Relaxed structures: Hf3Ta2S2Se8

Biaxial strain was applied to Hf3Ta2S2Se8 in the (010) plane. Positive strain is tensile. Indices refer to the conventional cell of the ordered crystal (Cm). The atoms and the rest of the lattice relaxed, so that the only stress is the imposed one.

Hf3Ta2S2Se8 (Cm), -1% biaxial strain in the (010) plane, relaxed in PBE+D3(BJ) (VASP):
{"group": "Cm", "cell": {"a": 21.832, "b": 3.579, "c": 8.631, "beta": 102.62}, "sites": [["Hf", "2a", 0.196, 0, 0.616], ["Hf", "2a", 0.3005, 0.5, 0.4015], ["Hf", "2a", 0.4025, 0, 0.1858], ["S", "2a", 0.0171, 0, 0.7129], ["S", "2a", 0.1771, 0, 0.8905], ["Se", "2a", 0.0902, 0.5, 0.1031], ["Se", "2a", 0.1079, 0.5, 0.5134], ["Se", "2a", 0.2111, 0, 0.3133], ["Se", "2a", 0.2863, 0.5, 0.7002], ["Se", "2a", 0.3121, 0.5, 0.1012], ["Se", "2a", 0.3903, 0, 0.489], ["Se", "2a", 0.4176, 0, 0.8916], ["Se", "2a", 0.4906, 0.5, 0.284], ["Ta", "2a", 0.0056, 0, 0.9881], ["Ta", "2a", 0.0951, 0.5, 0.8095]]}

Hf3Ta2S2Se8 (Cm), +1% biaxial strain in the (010) plane, relaxed in PBE+D3(BJ) (VASP):
{"group": "Cm", "cell": {"a": 22.273, "b": 3.559, "c": 8.806, "beta": 102.62}, "sites": [["Hf", "2a", 0.1958, 0, 0.6164], ["Hf", "2a", 0.3003, 0.5, 0.4015], ["Hf", "2a", 0.4027, 0, 0.1859], ["S", "2a", 0.0177, 0, 0.7169], ["S", "2a", 0.1759, 0, 0.8861], ["Se", "2a", 0.0897, 0.5, 0.099], ["Se", "2a", 0.1084, 0.5, 0.5181], ["Se", "2a", 0.2118, 0, 0.3182], ["Se", "2a", 0.2852, 0.5, 0.6959], ["Se", "2a", 0.3132, 0.5, 0.1057], ["Se", "2a", 0.3893, 0, 0.4843], ["Se", "2a", 0.4189, 0, 0.8961], ["Se", "2a", 0.4902, 0.5, 0.2787], ["Ta", "2a", 0.0061, 0, 0.9874], ["Ta", "2a", 0.0949, 0.5, 0.8099]]}

Hf3Ta2S2Se8 (Cm), +2% biaxial strain in the (010) plane, relaxed in PBE+D3(BJ) (VASP):
{"group": "Cm", "cell": {"a": 22.494, "b": 3.551, "c": 8.893, "beta": 102.62}, "sites": [["Hf", "2a", 0.1956, 0, 0.6166], ["Hf", "2a", 0.3002, 0.5, 0.4015], ["Hf", "2a", 0.4028, 0, 0.1861], ["S", "2a", 0.0181, 0, 0.7189], ["S", "2a", 0.1754, 0, 0.8839], ["Se", "2a", 0.0894, 0.5, 0.0968], ["Se", "2a", 0.1086, 0.5, 0.5205], ["Se", "2a", 0.2121, 0, 0.3205], ["Se", "2a", 0.2846, 0.5, 0.6937], ["Se", "2a", 0.3138, 0.5, 0.108], ["Se", "2a", 0.3887, 0, 0.482], ["Se", "2a", 0.4196, 0, 0.8984], ["Se", "2a", 0.49, 0.5, 0.2761], ["Ta", "2a", 0.0063, 0, 0.987], ["Ta", "2a", 0.0948, 0.5, 0.8101]]}

Hf3Ta2S2Se8 (Cm), +2% biaxial strain in the (010) plane, other dimensions held, relaxed in PBE+D3(BJ) (VASP):
{"group": "Cm", "cell": {"a": 22.494, "b": 3.569, "c": 8.893, "beta": 102.62}, "sites": [["Hf", "2a", 0.1956, 0, 0.6163], ["Hf", "2a", 0.3002, 0.5, 0.4014], ["Hf", "2a", 0.4028, 0, 0.1863], ["S", "2a", 0.0183, 0, 0.7191], ["S", "2a", 0.1751, 0, 0.8835], ["Se", "2a", 0.0893, 0.5, 0.0967], ["Se", "2a", 0.1087, 0.5, 0.5206], ["Se", "2a", 0.2123, 0, 0.3205], ["Se", "2a", 0.2844, 0.5, 0.6935], ["Se", "2a", 0.3141, 0.5, 0.1082], ["Se", "2a", 0.3885, 0, 0.4819], ["Se", "2a", 0.4198, 0, 0.8988], ["Se", "2a", 0.4898, 0.5, 0.276], ["Ta", "2a", 0.0064, 0, 0.9871], ["Ta", "2a", 0.0947, 0.5, 0.81]]}
